Computed properties of TaTi2Se6 (C2/m)

TaTi2Se6 was derived from MoSn2Se6 (C2/m; itself made from SnSe2 by substitution) by replacing Sn by Ti, then replacing Mo by Ta.

Method
We optimised the atoms and lattice with plane-wave r2SCAN+rVV10 in our DFT code, keeping the symmetry. For comparison we relaxed it with rVV10 (our DFT code).

Computing times, on virtual CPUs of a shared Intel Xeon (Granite Rapids) server
Method | k-points | One run
r2SCAN+rVV10 (our DFT code) | 9×5×9 | 2.9 min on 4 CPUs
r2SCAN+rVV10 (VASP) | 9×5×9 | not given
rVV10 (our DFT code) | 9×5×9 | 2.8 min on 2 CPUs
SCAN (VASP) | 9×5×9 | not given
One run is the wall time to compute the 9-atom cell from scratch, at fixed geometry with those k-points, plus any analysis of its bands, orbitals and charges, which differs between methods.

The density of states is a broadened average over interpolated bands, and can be 20% or more from the value at the Fermi level itself.

Structure
{"space_group": "C2/m (No. 12)", "abc_angstrom": [18.34, 3.527, 6.155], "angles": [90, 90.06, 90], "sites": [["Se", "4i", 0.5565, 0, 0.2567], ["Se", "4i", 0.2221, 0, 0.2505], ["Se", "4i", 0.1118, 0, 0.7476], ["Ta", "2a", 0, 0, 0], ["Ti", "4i", 0.3315, 0, 0.001]]}

Properties
Method | Formation energy (eV/atom) | Volume per atom (Å³) | Density of states at E_F (states/eV per atom)
r2SCAN+rVV10 | −1.184 | 22.12 | 0.41
rVV10 | −0.968 | 22.69 | 0.48

It has no band gap in r2SCAN+rVV10, and the states at the Fermi level are mainly Ti d and Ta d.